CuIr2P2I2 (F-43m)

This crystal was modelled from CuRh2P2I2 (F-43m; itself made from CuRh2Se4 by substitution) by replacing Rh by Ir.

Structure relaxed by PBE in the program VASP. Relaxed separately: the machine-learned potential MACE-MPA-0.

Computing times, on virtual CPUs of a shared server
Method | k-points | One run
PBE (VASP) | 5×5×5 | not given
r2SCAN (GPAW) | 5×5×5 | 17 min on 8 CPUs
MACE-MPA-0 | n/a | 1 s on 1 CPU
One run is the wall time to compute the 14-atom cell from scratch, at fixed geometry with those k-points, plus any analysis of its bands, orbitals and charges, which differs between methods.

A machine-learned potential finds that this structure, once disturbed, distorts and gains at least 37 meV per atom. The density of states is a broadened average over interpolated bands, and can be 20% or more from the value at the Fermi level itself. The orbitals' densities at the program's own Fermi level add up to more than the PBE density of states. Two such values in three are over 10% too low, and some by half. The formation energy's elemental references include the I2 molecule and orthorhombic P.

data_CuIr2P2I2
_symmetry_space_group_name_H-M 'F-43m'
_symmetry_Int_Tables_number 216
_cell_length_a 10.842
_cell_length_b 10.842
_cell_length_c 10.842
_cell_angle_alpha 90
_cell_angle_beta 90
_cell_angle_gamma 90
loop_
_atom_site_label
_atom_site_fract_x
_atom_site_fract_y
_atom_site_fract_z
P1 0.1065 0.1065 0.3935
Cu1 0.25 0.25 0.25
Cu2 0 0 0
Ir1 0.1106 0.1106 0.6106
I1 0.1321 0.1321 0.8679

Property | Method and value
Formation energy (eV/atom) | PBE gives −0.051, MACE-MPA-0 gives −0.141
Volume per atom (Å³) | PBE gives 22.76, MACE-MPA-0 gives 21.72
Density of states within 0.4 eV of E_F (states/eV per atom) | PBE gives 0.50

It has no band gap in PBE.

At 0 K, MACE-MPA-0 finds it unstable, with imaginary vibration at the zone centre (down to 26i cm⁻¹).